Crystal record: CoPd6Al (P4/mmm)

CoPd6Al was modelled from CoPt6Al (P4/mmm) by replacing Pt by Pd.

Method
The geometry is from r2SCAN (VASP, 450 eV cutoff) under symmetry constraints. Values from PBEsol (VASP) and the machine-learned potential PET-OMat-S follow a separate relaxation.

Computing times, on virtual CPUs of a shared Intel Xeon server
Method | k-points | One run
r2SCAN (VASP) | 8×8×2 | not given
PBEsol (VASP) | 8×8×2 | not given
PET-OMat-S | n/a | under 1 s on 1 CPU
PBEsol+DMFT (w2dynamics) | 10×10×4 | 14 min on 16 CPUs
One run is the wall time to compute the 16-atom cell from scratch, at fixed geometry with those k-points, plus any analysis of its bands, orbitals and charges, which differs between methods. DMFT's k-points and times are for primitive cells, which can have fewer atoms, and one run covers its bands and all the iterations of its loop.

In a related crystal, the formation energy and density of states within 0.4 eV of E_F still moved on a denser k-mesh. r2SCAN tends to overstate a metal's moments. The density of states is a broadened average over interpolated bands, and can be 20% or more from the value at the Fermi level itself. Bulk CoPd6Al was computed with one antiparallel order, which can lower its symmetry. At its relaxed geometry under PBEsol, the parallel order ends about 25 meV per magnetic atom lower, so the moment, gap and stability given are not the ground state's.

Properties
Method | Formation energy (eV/atom) | Volume per atom (Å³) | Bulk modulus (GPa) | Density of states within 0.4 eV of E_F (states/eV per atom)
r2SCAN | −0.285 | 14.39 | n/a | 1.00
PBEsol | −0.277 | 13.98 | n/a | 1.11
PET-OMat-S | −0.283 | 14.64 | 159 | n/a

It has no band gap in r2SCAN, and the states at the Fermi level are mainly Pd d and Co d. Dynamical mean-field theory (PBEsol+DMFT in w2dynamics; U = 7.3 eV and J = 0.88 eV on Co d; U = 5.1 eV and J = 0.7 eV on Pd d) describes the paramagnet at 600 K. Such results depend on U and J. The paramagnet is a metal whose carriers scatter off the localised d electrons of Co, so no mass enhancement is given. It has unscreened d moments of up to 1.8 μB.

Stability
At 0 K, PET-OMat-S finds a vibration that is very soft or unstable.

Structure
{"space_group": "P4/mmm (No. 123)", "abc_angstrom": [3.861, 3.861, 7.722], "angles": [90, 90, 90], "sites": [["Al", "1b", 0, 0, 0.5], ["Co", "1a", 0, 0, 0], ["Pd", "1c", 0.5, 0.5, 0], ["Pd", "1d", 0.5, 0.5, 0.5], ["Pd", "4i", 0, 0.5, 0.2483]]}